Relaxed structures: SnCO4

In SnCO4 at 7.5 GPa, every O atom was replaced by Se or Te. Each began in the structure of SnCO4, and the atoms and the lattice relaxed at 7.5 GPa within its symmetry.

SnCSe4 (C2), at 7.5 GPa, relaxed in PBEsol (VASP):
{"group": "C2", "cell": {"a": 9.129, "b": 6.322, "c": 8.02, "beta": 102.6}, "sites": [["C", "4c", 0.1556, 0.3783, 0.9308], ["Se", "2a", 0, 0.5524, 0], ["Se", "2b", 0, 0.7671, 0.5], ["Se", "4c", 0.1133, 0.1207, 0.3181], ["Se", "4c", 0.1314, 0.386, 0.69], ["Se", "4c", 0.1539, 0.9485, 0.9478], ["Sn", "4c", 0.2361, 0.5068, 0.3413]]}
